Sc4GaN5 (I4/mmm)

Sc4GaN5 was derived from Sc4InN5 (I4/mmm; itself made from ScN by substitution) by replacing In by Ga.

Structure relaxed by PBEsol in the program VASP. Relaxed separately: the machine-learned potential PET-OMAD-S.

Computing times, on virtual CPUs of a shared server
Method | k-points | One run
PBEsol (VASP) | 10×10×10 | 3.1 min on 4 CPUs
PET-OMAD-S | n/a | under 1 s on 1 CPU
One run is the wall time to compute the 10-atom cell from scratch, at fixed geometry with those k-points, plus any analysis of its bands, orbitals and charges, which differs between methods.

data_Sc4GaN5
_symmetry_space_group_name_H-M 'I4/mmm'
_symmetry_Int_Tables_number 139
_cell_length_a 3.142
_cell_length_b 3.142
_cell_length_c 22.094
_cell_angle_alpha 90
_cell_angle_beta 90
_cell_angle_gamma 90
loop_
_atom_site_label
_atom_site_fract_x
_atom_site_fract_y
_atom_site_fract_z
N1 0 0 0.3005
N2 0 0 0.0975
N3 0 0 0.5
Sc1 0 0 0.1993
Sc2 0 0 0.4029
Ga1 0 0 0

Sc has 6 N at 2.14 to 2.26 Å; Ga has 6 N at 2.15 to 2.22 Å.

Property | PBEsol | PET-OMAD-S
Band gap (eV) | 0.03 | n/a
Formation energy (eV/atom) | −1.675 | −1.685
Volume per atom (Å³) | 10.91 | 10.85
Bulk modulus (GPa) | n/a | 195

The PBEsol gap is so narrow that the bands may be crossed or inverted.

At 0 K, PET-OMAD-S finds no imaginary vibration in a supercell of 40 atoms.